Relaxed structures: FePtNi

In FePtNi, every Ni atom was replaced by Mn, Co or Pd. Each began in the structure of FePtNi, and the atoms and the lattice relaxed within its symmetry.

FePtCo (Imm2), spin-polarized, relaxed in PBE (GPAW):
{"group": "Imm2", "cell": {"a": 2.679, "b": 3.609, "c": 8.11}, "sites": [["Co", "2a", 0, 0, 0.3266], ["Fe", "2a", 0, 0, 0.6738], ["Pt", "2a", 0, 0, 0.9995]]}

FePtPd (Imm2), held on the lattice of FePtNi, spin-polarized, relaxed in PBE (GPAW):
{"group": "Imm2", "cell": {"a": 2.68, "b": 3.62, "c": 8.043}, "sites": [["Fe", "2a", 0, 0, 0.6661], ["Pd", "2a", 0, 0, 0.3289], ["Pt", "2a", 0, 0, 0.005]]}
